Relaxed structures: VCr4Mo2

In VCr4Mo2, every V atom was replaced by Ti, Nb or W. Each began in the structure of VCr4Mo2, and the atoms and the lattice relaxed within its symmetry.

VCr4Mo2 (R-3m), relaxed in PBEsol (VASP):
{"group": "R-3m", "cell": {"a": 4.147, "c": 17.8}, "sites": [["Cr", "6c", 0, 0, 0.1441], ["Cr", "6c", 0, 0, 0.2851], ["Mo", "6c", 0, 0, 0.4269], ["V", "3a", 0, 0, 0]]}

VCr4Mo2 (R-3m), relaxed in SG4 (VASP):
{"group": "R-3m", "cell": {"a": 4.152, "c": 17.819}, "sites": [["Cr", "6c", 0, 0, 0.1441], ["Cr", "6c", 0, 0, 0.2851], ["Mo", "6c", 0, 0, 0.4269], ["V", "3a", 0, 0, 0]]}

TiCr4Mo2 (R-3m), relaxed in PBEsol (VASP):
{"group": "R-3m", "cell": {"a": 4.179, "c": 17.989}, "sites": [["Cr", "6c", 0, 0, 0.1465], ["Cr", "6c", 0, 0, 0.2828], ["Mo", "6c", 0, 0, 0.427], ["Ti", "3a", 0, 0, 0]]}

TiCr4Mo2 (R-3m), relaxed in SG4 (VASP):
{"group": "R-3m", "cell": {"a": 4.183, "c": 18.018}, "sites": [["Cr", "6c", 0, 0, 0.1465], ["Cr", "6c", 0, 0, 0.2828], ["Mo", "6c", 0, 0, 0.427], ["Ti", "3a", 0, 0, 0]]}

NbCr4Mo2 (R-3m), relaxed in PBEsol (VASP):
{"group": "R-3m", "cell": {"a": 4.223, "c": 18.093}, "sites": [["Cr", "6c", 0, 0, 0.1461], ["Cr", "6c", 0, 0, 0.2826], ["Mo", "6c", 0, 0, 0.4288], ["Nb", "3a", 0, 0, 0]]}

NbCr4Mo2 (R-3m), relaxed in SG4 (VASP):
{"group": "R-3m", "cell": {"a": 4.227, "c": 18.112}, "sites": [["Cr", "6c", 0, 0, 0.1461], ["Cr", "6c", 0, 0, 0.2827], ["Mo", "6c", 0, 0, 0.4287], ["Nb", "3a", 0, 0, 0]]}

WCr4Mo2 (R-3m), relaxed in PBEsol (VASP):
{"group": "R-3m", "cell": {"a": 4.2, "c": 17.973}, "sites": [["Cr", "6c", 0, 0, 0.1447], ["Cr", "6c", 0, 0, 0.2842], ["Mo", "6c", 0, 0, 0.4284], ["W", "3a", 0, 0, 0]]}

WCr4Mo2 (R-3m), relaxed in SG4 (VASP):
{"group": "R-3m", "cell": {"a": 4.205, "c": 17.989}, "sites": [["Cr", "6c", 0, 0, 0.1447], ["Cr", "6c", 0, 0, 0.2842], ["Mo", "6c", 0, 0, 0.4284], ["W", "3a", 0, 0, 0]]}

NbCr4Mo2 (R-3m), held on the lattice of VCr4Mo2, relaxed in r2SCAN (VASP):
{"group": "R-3m", "cell": {"a": 4.172, "c": 17.896}, "sites": [["Cr", "6c", 0, 0, 0.1467], ["Cr", "6c", 0, 0, 0.2824], ["Mo", "6c", 0, 0, 0.4285], ["Nb", "3a", 0, 0, 0]]}

NbCr4Mo2 (R-3m), held on the lattice of VCr4Mo2, relaxed in PBEsol (VASP):
{"group": "R-3m", "cell": {"a": 4.147, "c": 17.799}, "sites": [["Cr", "6c", 0, 0, 0.1462], ["Cr", "6c", 0, 0, 0.2827], ["Mo", "6c", 0, 0, 0.4286], ["Nb", "3a", 0, 0, 0]]}

NbCr4Mo2 (R-3m), held on the lattice of VCr4Mo2, relaxed in SG4 (VASP):
{"group": "R-3m", "cell": {"a": 4.152, "c": 17.818}, "sites": [["Cr", "6c", 0, 0, 0.1462], ["Cr", "6c", 0, 0, 0.2828], ["Mo", "6c", 0, 0, 0.4286], ["Nb", "3a", 0, 0, 0]]}
